Relaxed structures: Cd7HgS6Te2

One point defect at a time was put into Cd7HgS6Te2: S vacancy (site 6 of 6); Cd interstitial. The perfect cell has 48 atoms. Its lattice was held, and the atoms relaxed.

Cd7HgS6Te2 (P3m1), relaxed in r2SCAN+D3(BJ):
{"group": "P3m1", "cell": {"a": 4.259, "c": 27.78}, "sites": [["Cd", "1b", "1/3", "2/3", 0.02], ["Cd", "1b", "1/3", "2/3", 0.4937], ["Cd", "1b", "1/3", "2/3", 0.7292], ["Cd", "1c", "2/3", "1/3", 0.1382], ["Cd", "1c", "2/3", "1/3", 0.3759], ["Cd", "1c", "2/3", "1/3", 0.6118], ["Cd", "1c", "2/3", "1/3", 0.8737], ["Hg", "1b", "1/3", "2/3", 0.2567], ["S", "1b", "1/3", "2/3", 0.1639], ["S", "1b", "1/3", "2/3", 0.4023], ["S", "1b", "1/3", "2/3", 0.6385], ["S", "1c", "2/3", "1/3", 0.0463], ["S", "1c", "2/3", "1/3", 0.2842], ["S", "1c", "2/3", "1/3", 0.5204], ["Te", "1b", "1/3", "2/3", 0.918], ["Te", "1c", "2/3", "1/3", 0.7734]]}

A neutral S vacancy (site 6 of 6) in Cd7HgS6Te2 (P3m1), 48-atom cell, relaxed in r2SCAN:
{"group": "P31m", "cell": {"a": 7.418, "c": 27.938}, "sites": [["Cd", "1a", 0, 0, 0.2692], ["Cd", "1a", 0, 0, 0.5076], ["Cd", "1a", 0, 0, 0.9804], ["Cd", "2b", "1/3", "2/3", 0.2696], ["Cd", "2b", "1/3", "2/3", 0.5104], ["Cd", "2b", "1/3", "2/3", 0.9743], ["Cd", "3c", 0, 0.3269, 0.6301], ["Cd", "3c", 0, 0.3337, 0.3892], ["Cd", "3c", 0, 0.3386, 0.1234], ["Cd", "3c", 0, 0.3421, 0.8561], ["Hg", "1a", 0, 0, 0.7892], ["Hg", "2b", "1/3", "2/3", 0.7333], ["S", "1a", 0, 0, 0.3604], ["S", "1a", 0, 0, 0.5987], ["S", "2b", "1/3", "2/3", 0.3605], ["S", "2b", "1/3", "2/3", 0.6021], ["S", "2b", "1/3", "2/3", 0.8323], ["S", "3c", 0, 0.3161, 0.722], ["S", "3c", 0, 0.3265, 0.9475], ["S", "3c", 0, 0.3349, 0.4808], ["Te", "1a", 0, 0, 0.0812], ["Te", "2b", "1/3", "2/3", 0.0768], ["Te", "3c", 0, 0.3341, 0.2244]]}

A neutral S vacancy (site 6 of 6) in Cd7HgS6Te2 (P3m1), 48-atom cell, relaxed in PBEsol:
{"group": "P31m", "cell": {"a": 7.341, "c": 27.713}, "sites": [["Cd", "1a", 0, 0, 0.0196], ["Cd", "1a", 0, 0, 0.492], ["Cd", "1a", 0, 0, 0.731], ["Cd", "2b", "1/3", "2/3", 0.0271], ["Cd", "2b", "1/3", "2/3", 0.4891], ["Cd", "2b", "1/3", "2/3", 0.7303], ["Cd", "3c", 0, 0.6602, 0.8769], ["Cd", "3c", 0, 0.6664, 0.6106], ["Cd", "3c", 0, 0.6691, 0.1451], ["Cd", "3c", 0, 0.6731, 0.3692], ["Hg", "1a", 0, 0, 0.2142], ["Hg", "2b", "1/3", "2/3", 0.2638], ["S", "1a", 0, 0, 0.4007], ["S", "1a", 0, 0, 0.6398], ["S", "2b", "1/3", "2/3", 0.1672], ["S", "2b", "1/3", "2/3", 0.397], ["S", "2b", "1/3", "2/3", 0.6395], ["S", "3c", 0, 0.665, 0.5189], ["S", "3c", 0, 0.6746, 0.0533], ["S", "3c", 0, 0.6863, 0.2771], ["Te", "1a", 0, 0, 0.9188], ["Te", "2b", "1/3", "2/3", 0.9242], ["Te", "3c", 0, 0.6655, 0.7761]]}

A neutral S vacancy (site 6 of 6) in Cd7HgS6Te2 (P3m1), 48-atom cell, relaxed in r2SCAN+D3(BJ):
{"group": "P31m", "cell": {"a": 7.377, "c": 27.78}, "sites": [["Cd", "1a", 0, 0, 0.2689], ["Cd", "1a", 0, 0, 0.5078], ["Cd", "1a", 0, 0, 0.981], ["Cd", "2b", "1/3", "2/3", 0.2697], ["Cd", "2b", "1/3", "2/3", 0.511], ["Cd", "2b", "1/3", "2/3", 0.9723], ["Cd", "3c", 0, 0.3264, 0.6308], ["Cd", "3c", 0, 0.3311, 0.8547], ["Cd", "3c", 0, 0.3336, 0.3894], ["Cd", "3c", 0, 0.341, 0.1229], ["Hg", "1a", 0, 0, 0.7875], ["Hg", "2b", "1/3", "2/3", 0.7355], ["S", "1a", 0, 0, 0.3604], ["S", "1a", 0, 0, 0.5992], ["S", "2b", "1/3", "2/3", 0.3608], ["S", "2b", "1/3", "2/3", 0.603], ["S", "2b", "1/3", "2/3", 0.8333], ["S", "3c", 0, 0.3132, 0.723], ["S", "3c", 0, 0.3245, 0.9466], ["S", "3c", 0, 0.3352, 0.4812], ["Te", "1a", 0, 0, 0.0816], ["Te", "2b", "1/3", "2/3", 0.0753], ["Te", "3c", 0, 0.3346, 0.224]]}

A neutral Cd interstitial in Cd7HgS6Te2 (P3m1), 48-atom cell, relaxed in r2SCAN:
{"group": "P31m", "cell": {"a": 7.418, "c": 27.938}, "sites": [["Cd", "1a", 0, 0, 0.0327], ["Cd", "3c", 0, 0.3219, 0.9734], ["Cd", "3c", 0, 0.3312, 0.2744], ["Cd", "3c", 0, 0.3333, 0.5069], ["Cd", "3c", 0, 0.6623, 0.8573], ["Cd", "3c", 0, 0.6665, 0.6231], ["Cd", "3c", 0, 0.6669, 0.3904], ["Cd", "3c", 0, 0.685, 0.1315], ["Hg", "3c", 0, 0.3313, 0.7403], ["S", "3c", 0, 0.3296, 0.833], ["S", "3c", 0, 0.3332, 0.5977], ["S", "3c", 0, 0.3336, 0.3645], ["S", "3c", 0, 0.649, 0.9491], ["S", "3c", 0, 0.6654, 0.7143], ["S", "3c", 0, 0.6667, 0.4811], ["Te", "3c", 0, 0.3517, 0.0853], ["Te", "3c", 0, 0.6659, 0.2311]]}

A neutral Cd interstitial in Cd7HgS6Te2 (P3m1), 48-atom cell, relaxed in PBEsol:
{"group": "P31m", "cell": {"a": 7.341, "c": 27.713}, "sites": [["Cd", "1a", 0, 0, 0.9667], ["Cd", "3c", 0, 0.3096, 0.869], ["Cd", "3c", 0, 0.333, 0.61], ["Cd", "3c", 0, 0.3335, 0.3767], ["Cd", "3c", 0, 0.3366, 0.1419], ["Cd", "3c", 0, 0.6667, 0.4932], ["Cd", "3c", 0, 0.6702, 0.726], ["Cd", "3c", 0, 0.6733, 0.0252], ["Hg", "3c", 0, 0.668, 0.2593], ["S", "3c", 0, 0.3333, 0.5192], ["S", "3c", 0, 0.3342, 0.2855], ["S", "3c", 0, 0.3464, 0.05], ["S", "3c", 0, 0.6663, 0.6362], ["S", "3c", 0, 0.6668, 0.4023], ["S", "3c", 0, 0.6695, 0.1666], ["Te", "3c", 0, 0.335, 0.7699], ["Te", "3c", 0, 0.6439, 0.9157]]}

A neutral Cd interstitial in Cd7HgS6Te2 (P3m1), 48-atom cell, relaxed in r2SCAN+D3(BJ):
{"group": "P31m", "cell": {"a": 7.377, "c": 27.78}, "sites": [["Cd", "1a", 0, 0, 0.0329], ["Cd", "3c", 0, 0.3227, 0.9737], ["Cd", "3c", 0, 0.3306, 0.2743], ["Cd", "3c", 0, 0.3333, 0.5068], ["Cd", "3c", 0, 0.6625, 0.8574], ["Cd", "3c", 0, 0.6665, 0.6232], ["Cd", "3c", 0, 0.667, 0.3903], ["Cd", "3c", 0, 0.6873, 0.1312], ["Hg", "3c", 0, 0.3313, 0.7404], ["S", "3c", 0, 0.3297, 0.8333], ["S", "3c", 0, 0.3332, 0.5978], ["S", "3c", 0, 0.3337, 0.3645], ["S", "3c", 0, 0.6497, 0.9494], ["S", "3c", 0, 0.6653, 0.7145], ["S", "3c", 0, 0.6667, 0.4812], ["Te", "3c", 0, 0.354, 0.0847], ["Te", "3c", 0, 0.6655, 0.2307]]}
